Relaxed structures: Y2PTe2S

In Y2PTe2S, every S atom was replaced by O or Se. Each began in the structure of Y2PTe2S, and the atoms and the lattice relaxed within its symmetry.

Y2PTe2S (P-3m1), unstable to distortion according to a learned potential, relaxed in PBE (VASP):
{"group": "P-3m1", "cell": {"a": 3.922, "c": 11.094}, "sites": [["P", "1b", 0, 0, 0.5], ["S", "1a", 0, 0, 0], ["Te", "2d", "1/3", "2/3", 0.3373], ["Y", "2d", "1/3", "2/3", 0.8643]]}

Y2PTe2S (P-3m1), unstable to distortion according to a learned potential, relaxed in PBEsol (SIESTA):
{"group": "P-3m1", "cell": {"a": 3.858, "c": 11.038}, "sites": [["P", "1b", 0, 0, 0.5], ["S", "1a", 0, 0, 0], ["Te", "2d", "1/3", "2/3", 0.3366], ["Y", "2d", "1/3", "2/3", 0.8646]]}

Y2PTe2Se (P-3m1), unstable to distortion according to a learned potential, relaxed in PBEsol (SIESTA):
{"group": "P-3m1", "cell": {"a": 3.892, "c": 11.338}, "sites": [["P", "1b", 0, 0, 0.5], ["Se", "1a", 0, 0, 0], ["Te", "2d", "1/3", "2/3", 0.3407], ["Y", "2d", "1/3", "2/3", 0.8524]]}

Y2PTe2Se (P-3m1), held on the lattice of Y2PTe2S, relaxed in PBE (VASP):
{"group": "P-3m1", "cell": {"a": 3.922, "c": 11.094}, "sites": [["P", "1b", 0, 0, 0.5], ["Se", "1a", 0, 0, 0], ["Te", "2d", "1/3", "2/3", 0.343], ["Y", "2d", "1/3", "2/3", 0.8525]]}
